Crystal record: Fe7Ni (P2/m)

The starting structure is that of Fe (Im-3m), with 1/8 of the Fe replaced by Ni in one ordered arrangement.

Our DFT code relaxed the cell in PBEsol, with our DFT code's soft PAW datasets, plane waves to 420 eV, Gaussian smearing of 0.1 eV. That geometry also served for the hybrid HSE06 (our DFT code). A copy was also relaxed with the machine-learned potential MACE-MPA-0.

Computing times, on virtual CPUs of a shared AMD EPYC server
Method | k-points | One run
PBEsol (our DFT code) | 17×5×9 | 97 s on 2 CPUs
r2SCAN (VASP) | 17×5×9 | not given
HSE06 (our DFT code) | 14×4×7 | 94 s on 12 CPUs
HSE12s (our DFT code) | 14×4×7 | 2.2 min on 12 CPUs
MACE-MPA-0 | n/a | under 1 s on 1 CPU
One run is the wall time to compute the 8-atom cell from scratch, at fixed geometry with those k-points, plus any analysis of its bands, orbitals and charges, which differs between methods.

HSE06 tends to make a metal's bands too wide and its moments too large, so a GGA is often nearer to measurement. The density of states is a broadened average over interpolated bands, and can be 20% or more from the value at the Fermi level itself. Bulk Fe7Ni was computed with parallel spins. At its relaxed geometry under PBEsol, the lower of two antiparallel starts ends about 40 meV per magnetic atom higher, and no other order was tried.

Property | Method and value
Formation energy (eV/atom) | PBEsol gives 0.023, MACE-MPA-0 gives 0.011
Spin moment per atom (μB) | PBEsol gives 2.09, HSE06 gives 2.54
Volume per atom (Å³) | PBEsol gives 10.93, MACE-MPA-0 gives 11.84
Bulk modulus (GPa) | MACE-MPA-0 gives 193
Density of states at E_F (states/eV per atom) | PBEsol gives 1.06, HSE06 gives 0.31

It has no band gap in PBEsol, and the states at the Fermi level are mainly Fe d. It has none in HSE06 or HSE12s either.

At 0 K, PBEsol finds no imaginary vibration at the zone centre. In PBEsol it is unstable against its elements.

data_Fe7Ni
_symmetry_space_group_name_H-M 'P2/m'
_symmetry_Int_Tables_number 10
_cell_length_a 2.416
_cell_length_b 7.93
_cell_length_c 4.637
_cell_angle_alpha 90
_cell_angle_beta 99.99
_cell_angle_gamma 90
loop_
_atom_site_label
_atom_site_fract_x
_atom_site_fract_y
_atom_site_fract_z
Fe1 0.254 0.2499 0.2486
Fe2 0 0.5 0.5
Fe3 0.5 0 0
Fe4 0.5 0.5 0
Ni1 0 0 0.5